Relaxed structures: CaPd4In2

The outermost plane of Ca on both faces of a (100) film of CaPd4In2 was replaced by Mg, Sr or Ba. The film has 21 atoms in its cell. They relaxed, at the in-plane lattice that an earlier step gave it.

A (100) film of CaPd4In2, about 12 Å thick (on the ordered crystal's own axes), relaxed in PBEsol:
21
Lattice="7.8204 0 0 0 4.3204 0 0 0 24.2183" pbc="T T F"
In 6.291 2.16 7.027
Ca 1.201 0 7.107
Pd 4.832 0 7.461
Pd 2.958 2.16 7.496
Pd 4.806 2.16 9.317
Pd 3.093 0 9.456
In 1.48 2.16 9.776
In 6.108 0 10.019
Pd 6.927 2.16 11.177
Pd 1.053 0 11.292
Ca 3.91 2.16 12.109
Pd 6.767 0 12.926
Pd 0.894 2.16 13.041
In 1.713 0 14.199
In 6.341 2.16 14.443
Pd 4.728 0 14.763
Pd 3.014 2.16 14.901
Pd 4.862 2.16 16.722
Pd 2.988 0 16.757
Ca 6.619 0 17.111
In 1.53 2.16 17.191

A (100) film of CaPd4In2, about 12 Å thick (on the ordered crystal's own axes), relaxed in r2SCAN:
21
Lattice="7.8204 0 0 0 4.3204 0 0 0 24.2183" pbc="T T F"
In 6.265 2.16 6.895
Ca 1.184 0 6.989
Pd 4.824 0 7.373
Pd 2.932 2.16 7.426
Pd 4.828 2.16 9.24
Pd 3.095 0 9.415
In 1.481 2.16 9.733
In 6.085 0 10.001
Pd 6.947 2.16 11.141
Pd 1.091 0 11.307
Ca 3.91 2.16 12.109
Pd 6.729 0 12.911
Pd 0.873 2.16 13.077
In 1.735 0 14.217
In 6.339 2.16 14.485
Pd 4.726 0 14.803
Pd 2.993 2.16 14.979
Pd 2.996 0 16.845
Pd 4.888 2.16 16.792
Ca 6.637 0 17.229
In 1.555 2.16 17.323

A (100) film of CaPd4In2, about 12 Å thick (on the ordered crystal's own axes), with Mg for the outermost Ca, relaxed in PBEsol:
21
Lattice="7.8204 0 0 0 4.3204 0 0 0 23.163" pbc="T T F"
In 6.62 2.16 6.725
Mg 1.31 0 6.855
Pd 5.018 0 6.985
Pd 2.838 2.16 6.965
Pd 4.772 2.16 8.741
Pd 3.111 0 8.896
In 1.489 2.16 9.254
In 6.037 0 9.557
Pd 6.945 2.16 10.629
Pd 1.069 0 10.772
Ca 3.91 2.16 11.581
Pd 6.752 0 12.391
Pd 0.876 2.16 12.534
In 1.783 0 13.605
In 6.332 2.16 13.909
Pd 4.71 0 14.267
Pd 3.048 2.16 14.422
Pd 2.803 0 16.178
Pd 4.982 2.16 16.198
Mg 6.511 0 16.308
In 1.2 2.16 16.438

A (100) film of CaPd4In2, about 12 Å thick (on the ordered crystal's own axes), with Mg for the outermost Ca, relaxed in r2SCAN:
21
Lattice="7.8204 0 0 0 4.3204 0 0 0 23.163" pbc="T T F"
In 6.697 2.16 6.655
Mg 1.272 0 6.771
Pd 5.123 0 6.92
Pd 2.766 2.16 6.889
Pd 4.78 2.16 8.653
Pd 3.108 0 8.814
In 1.502 2.16 9.222
In 5.996 0 9.553
Pd 6.97 2.16 10.588
Pd 1.12 0 10.792
Ca 3.91 2.16 11.581
Pd 6.701 0 12.371
Pd 0.85 2.16 12.575
In 1.824 0 13.61
In 6.319 2.16 13.941
Pd 4.713 0 14.349
Pd 3.041 2.16 14.51
Pd 2.698 0 16.243
Pd 5.055 2.16 16.274
Mg 6.548 0 16.392
In 1.123 2.16 16.508

A (100) film of CaPd4In2, about 12 Å thick (on the ordered crystal's own axes), with Sr for the outermost Ca, relaxed in PBEsol:
21
Lattice="7.8204 0 0 0 4.3204 0 0 0 23.163" pbc="T T F"
In 6 2.16 6.202
Sr 1.011 0 6.481
Pd 4.698 0 6.877
Pd 2.925 2.16 6.987
Pd 4.865 2.16 8.709
Pd 3.13 0 8.989
In 1.513 2.16 9.293
In 6.063 0 9.51
Pd 6.956 2.16 10.616
Pd 1.088 0 10.815
Ca 3.91 2.16 11.581
Pd 6.732 0 12.348
Pd 0.865 2.16 12.547
In 1.757 0 13.653
In 6.308 2.16 13.87
Pd 4.691 0 14.174
Pd 2.955 2.16 14.454
Pd 4.896 2.16 16.176
Pd 3.123 0 16.286
Sr 6.809 0 16.682
In 1.821 2.16 16.961

A (100) film of CaPd4In2, about 12 Å thick (on the ordered crystal's own axes), with Sr for the outermost Ca, relaxed in r2SCAN:
21
Lattice="7.8204 0 0 0 4.3204 0 0 0 23.163" pbc="T T F"
In 5.824 2.16 5.911
Sr 0.834 0 6.478
Pd 4.588 0 6.722
Pd 2.838 2.16 6.932
Pd 4.956 2.16 8.519
Pd 3.176 0 8.977
In 1.544 2.16 9.282
In 5.985 0 9.537
Pd 6.993 2.16 10.561
Pd 1.147 0 10.849
Ca 3.91 2.16 11.581
Pd 6.674 0 12.314
Pd 0.828 2.16 12.602
In 1.835 0 13.626
In 6.277 2.16 13.881
Pd 4.644 0 14.186
Pd 2.864 2.16 14.644
Pd 4.982 2.16 16.231
Pd 3.233 0 16.441
Sr 6.986 0 16.685
In 1.996 2.16 17.252

A (100) film of CaPd4In2, about 12 Å thick (on the ordered crystal's own axes), with Ba for the outermost Ca, relaxed in PBEsol:
21
Lattice="7.8204 0 0 0 4.3204 0 0 0 23.163" pbc="T T F"
In 5.628 2.16 5.824
Ba 0.744 0 6.548
Pd 4.541 0 6.776
Pd 2.816 2.16 7.006
Pd 4.977 2.16 8.514
Pd 3.185 0 9.027
In 1.573 2.16 9.376
In 5.961 0 9.568
Pd 6.989 2.16 10.565
Pd 1.129 0 10.863
Ca 3.91 2.16 11.581
Pd 6.692 0 12.3
Pd 0.832 2.16 12.598
In 1.86 0 13.595
In 6.248 2.16 13.787
Pd 4.636 0 14.136
Pd 2.844 2.16 14.649
Pd 5.005 2.16 16.157
Pd 3.28 0 16.387
Ba 7.076 0 16.615
In 2.192 2.16 17.339

A (100) film of CaPd4In2, about 12 Å thick (on the ordered crystal's own axes), with Ba for the outermost Ca, relaxed in r2SCAN:
21
Lattice="7.8204 0 0 0 4.3204 0 0 0 23.163" pbc="T T F"
In 5.459 2.16 5.563
Ba 0.58 0 6.511
Pd 4.477 0 6.634
Pd 2.772 2.16 6.954
Pd 5.09 2.16 8.325
Pd 3.211 0 8.971
In 1.589 2.16 9.345
In 5.912 0 9.563
Pd 7.016 2.16 10.519
Pd 1.185 0 10.886
Ca 3.91 2.16 11.581
Pd 6.635 0 12.277
Pd 0.804 2.16 12.644
In 1.908 0 13.6
In 6.232 2.16 13.818
Pd 4.609 0 14.192
Pd 2.73 2.16 14.838
Pd 5.049 2.16 16.209
Pd 3.343 0 16.529
Ba 7.241 0 16.652
In 2.362 2.16 17.6
